Relaxed structures: PbTe

A uniaxial stress strained PbTe along [111]. Positive strain is tensile. The atoms and the rest of the lattice relaxed, so that the only stress is the imposed one.

PbTe (Fm-3m), -1.5% uniaxial strain along [111], relaxed in PBE (VASP):
{"group": "R-3m", "cell": {"a": 4.669, "c": 11.207}, "sites": [["Pb", "3a", 0, 0, 0], ["Te", "3b", 0, 0, 0.5]]}

PbTe (Fm-3m), -0.75% uniaxial strain along [111], relaxed in PBE (VASP):
{"group": "R-3m", "cell": {"a": 4.657, "c": 11.293}, "sites": [["Pb", "3a", 0, 0, 0], ["Te", "3b", 0, 0, 0.5]]}

PbTe (Fm-3m), +0.75% uniaxial strain along [111], relaxed in PBE (VASP):
{"group": "R-3m", "cell": {"a": 4.633, "c": 11.463}, "sites": [["Pb", "3a", 0, 0, 0], ["Te", "3b", 0, 0, 0.5]]}

PbTe (Fm-3m), +1.5% uniaxial strain along [111], relaxed in PBE (VASP):
{"group": "R-3m", "cell": {"a": 4.622, "c": 11.549}, "sites": [["Pb", "3a", 0, 0, 0], ["Te", "3b", 0, 0, 0.5]]}

PbTe (Fm-3m), +1.5% uniaxial strain along [111], other dimensions held, relaxed in PBE (VASP):
{"group": "R-3m", "cell": {"a": 4.645, "c": 11.549}, "sites": [["Pb", "3a", 0, 0, 0], ["Te", "3b", 0, 0, 0.5]]}
